Relaxed structures: Ni5Ge

The outermost plane of Ni on both faces of a (100) film of Ni5Ge was replaced by Co, Pd or Pt. The film has 18 atoms in its cell. They relaxed, at the in-plane lattice that an earlier step gave it.

A (100) film of Ni5Ge, about 11 Å thick, spin-polarized, relaxed in PBEsol:
18
Lattice="4.9373 0 0 0 3.5486 0 0 0 22.8121" pbc="T T F"
Ni 2.299 0 6.6
Ni 4.777 0 6.604
Ni 1.055 1.774 7.728
Ge 3.529 1.774 7.652
Ni 2.257 0 8.964
Ni 4.762 0 8.984
Ni 3.473 1.774 10.142
Ni 1.039 1.774 10.204
Ni 2.245 0 11.406
Ge 4.714 0 11.406
Ni 3.452 1.774 12.608
Ni 1.018 1.774 12.67
Ni 2.233 0 13.848
Ni 4.666 0 13.828
Ni 3.436 1.774 15.084
Ge 0.961 1.774 15.16
Ni 2.192 0 16.213
Ni 4.651 0 16.208

A (100) film of Ni5Ge, about 11 Å thick, spin-polarized, relaxed in r2SCAN (doubtful):
18
Lattice="4.9373 0 0 0 3.5486 0 0 0 22.8121" pbc="T T F"
Ni 2.327 0 6.579
Ni 4.807 0 6.559
Ge 3.548 1.774 7.619
Ni 1.06 1.774 7.706
Ni 2.254 0 8.936
Ni 4.755 0 8.962
Ni 3.475 1.774 10.135
Ni 1.04 1.774 10.2
Ni 2.245 0 11.406
Ge 4.714 0 11.406
Ni 3.451 1.774 12.612
Ni 1.016 1.774 12.677
Ni 4.673 0 13.85
Ni 2.236 0 13.876
Ni 3.43 1.774 15.106
Ge 0.943 1.774 15.193
Ni 2.164 0 16.233
Ni 4.621 0 16.253

A (100) film of Ni5Ge, about 11 Å thick, with Co for the outermost Ni, spin-polarized, relaxed in PBEsol:
18
Lattice="4.9373 0 0 0 3.5486 0 0 0 22.613" pbc="T T F"
Co 2.299 0 6.489
Co 4.81 0 6.483
Ni 1.052 1.774 7.577
Ge 3.527 1.774 7.587
Ni 2.259 0 8.852
Ni 4.759 0 8.859
Ni 1.04 1.774 10.086
Ni 3.476 1.774 10.066
Ni 2.245 0 11.307
Ge 4.714 0 11.307
Ni 1.015 1.774 12.547
Ni 3.45 1.774 12.527
Ni 2.232 0 13.761
Ni 4.669 0 13.754
Ge 0.964 1.774 15.026
Ni 3.439 1.774 15.036
Co 2.191 0 16.124
Co 4.618 0 16.13

A (100) film of Ni5Ge, about 11 Å thick, with Co for the outermost Ni, spin-polarized, relaxed in r2SCAN (doubtful):
18
Lattice="4.9373 0 0 0 3.5486 0 0 0 22.613" pbc="T T F"
Co 2.282 0 6.449
Co 4.775 0 6.387
Ni 1.046 1.774 7.517
Ge 3.527 1.774 7.619
Ni 2.252 0 8.831
Ni 4.753 0 8.84
Ni 1.041 1.774 10.065
Ni 3.485 1.774 10.075
Ni 2.245 0 11.307
Ge 4.714 0 11.307
Ni 1.006 1.774 12.538
Ni 3.45 1.774 12.548
Ni 2.238 0 13.782
Ni 4.675 0 13.774
Ge 0.964 1.774 14.994
Ni 3.445 1.774 15.096
Co 2.209 0 16.164
Co 4.653 0 16.226

A (100) film of Ni5Ge, about 11 Å thick, with Pd for the outermost Ni, spin-polarized, relaxed in PBEsol:
18
Lattice="4.9373 0 0 0 3.5486 0 0 0 22.613" pbc="T T F"
Pd 2.291 0 6.245
Pd 4.764 0 6.271
Ge 3.526 1.774 7.617
Ni 1.062 1.774 7.658
Ni 2.275 0 8.853
Ni 4.775 0 8.875
Ni 1.047 1.774 10.1
Ni 3.484 1.774 10.06
Ni 2.245 0 11.307
Ge 4.714 0 11.307
Ni 3.444 1.774 12.513
Ni 1.007 1.774 12.553
Ni 4.653 0 13.738
Ni 2.216 0 13.76
Ge 0.965 1.774 14.996
Ni 3.428 1.774 14.955
Pd 4.664 0 16.342
Pd 2.2 0 16.368

A (100) film of Ni5Ge, about 11 Å thick, with Pd for the outermost Ni, spin-polarized, relaxed in r2SCAN (doubtful):
18
Lattice="4.9373 0 0 0 3.5486 0 0 0 22.613" pbc="T T F"
Pd 2.298 0 6.205
Pd 4.771 0 6.201
Ni 1.049 1.774 7.641
Ge 3.529 1.774 7.578
Ni 2.263 0 8.828
Ni 4.76 0 8.851
Ni 3.48 1.774 10.045
Ni 1.043 1.774 10.1
Ni 2.245 0 11.307
Ge 4.714 0 11.307
Ni 3.448 1.774 12.513
Ni 1.01 1.774 12.568
Ni 2.228 0 13.785
Ni 4.668 0 13.762
Ge 0.961 1.774 15.035
Ni 3.442 1.774 14.972
Pd 2.193 0 16.408
Pd 4.657 0 16.413

A (100) film of Ni5Ge, about 11 Å thick, with Pt for the outermost Ni, spin-polarized, relaxed in PBEsol:
18
Lattice="4.9373 0 0 0 3.5486 0 0 0 22.613" pbc="T T F"
Pt 4.818 0 6.141
Pt 2.34 0 6.35
Ni 1.035 1.774 7.619
Ge 3.588 1.774 7.621
Ni 2.277 0 8.883
Ni 4.782 0 8.874
Ni 1.05 1.774 10.098
Ni 3.491 1.774 10.061
Ni 2.245 0 11.307
Ge 4.714 0 11.307
Ni 3.441 1.774 12.515
Ni 1 1.774 12.552
Ni 2.214 0 13.73
Ni 4.646 0 13.739
Ge 0.902 1.774 14.992
Ni 3.455 1.774 14.994
Pt 2.15 0 16.263
Pt 4.61 0 16.472

A (100) film of Ni5Ge, about 11 Å thick, with Pt for the outermost Ni, spin-polarized, relaxed in r2SCAN (doubtful):
18
Lattice="4.9373 0 0 0 3.5486 0 0 0 22.613" pbc="T T F"
Pt 4.835 0 6.088
Pt 2.354 0 6.311
Ge 3.588 1.774 7.549
Ni 1.019 1.774 7.614
Ni 2.249 0 8.855
Ni 4.754 0 8.861
Ni 3.475 1.774 10.034
Ni 1.037 1.774 10.104
Ni 2.245 0 11.307
Ge 4.714 0 11.307
Ni 3.454 1.774 12.509
Ni 1.016 1.774 12.579
Ni 2.241 0 13.758
Ni 4.675 0 13.752
Ni 3.472 1.774 14.999
Ge 0.902 1.774 15.064
Pt 2.137 0 16.302
Pt 4.593 0 16.525
